Relaxed structures: HgTe

In HgTe, every Hg atom was replaced by Mg, Zn or Cd. Each began in the structure of HgTe, and the atoms and the lattice relaxed within its symmetry.

HgTe (P3221), relaxed in r2SCAN (VASP):
{"group": "P3_221", "cell": {"a": 4.669, "c": 10.384}, "sites": [["Hg", "3a", 0, 0.3134, "1/3"], ["Te", "3b", 0, 0.4862, "5/6"]]}

HgTe (P3221), relaxed in BLYP+D3(BJ) (SIESTA):
{"group": "P3_221", "cell": {"a": 4.365, "c": 10.429}, "sites": [["Hg", "3a", 0, 0.3396, "1/3"], ["Te", "3b", 0, 0.4221, "5/6"]]}

ZnTe (P6222), relaxed in PBEsol (VASP):
{"group": "P6_222", "cell": {"a": 4.266, "c": 9.575}, "sites": [["Te", "3c", 0, 0.5, "2/3"], ["Zn", "3d", 0, 0.5, "1/6"]]}

ZnTe (P6222), relaxed in BLYP+D3(BJ) (SIESTA):
{"group": "P6_222", "cell": {"a": 4.209, "c": 9.842}, "sites": [["Te", "3c", 0, 0.5, "2/3"], ["Zn", "3d", 0, 0.5, "1/6"]]}

CdTe (P6222), relaxed in PBEsol (VASP) (doubtful):
{"group": "P6_222", "cell": {"a": 4.526, "c": 10.271}, "sites": [["Cd", "3d", 0, 0.5, "1/6"], ["Te", "3c", 0, 0.5, "2/3"]]}

CdTe (P6222), relaxed in r2SCAN (VASP):
{"group": "P6_222", "cell": {"a": 4.567, "c": 10.475}, "sites": [["Cd", "3d", 0, 0.5, "1/6"], ["Te", "3c", 0, 0.5, "2/3"]]}

CdTe (P6222), relaxed in BLYP+D3(BJ) (SIESTA):
{"group": "P6_222", "cell": {"a": 4.455, "c": 10.574}, "sites": [["Cd", "3d", 0, 0.5, "1/6"], ["Te", "3c", 0, 0.5, "2/3"]]}

CdTe (P3221), held on the lattice of HgTe, relaxed in PBEsol (VASP):
{"group": "P3_221", "cell": {"a": 4.517, "c": 10.166}, "sites": [["Cd", "3a", 0, 0.4631, "1/3"], ["Te", "3b", 0, 0.4806, "5/6"]]}

CdTe (P3221), held on the lattice of HgTe, relaxed in BLYP+D3(BJ) (SIESTA):
{"group": "P3_221", "cell": {"a": 4.368, "c": 10.428}, "sites": [["Cd", "3a", 0, 0.3748, "1/3"], ["Te", "3b", 0, 0.4227, "5/6"]]}
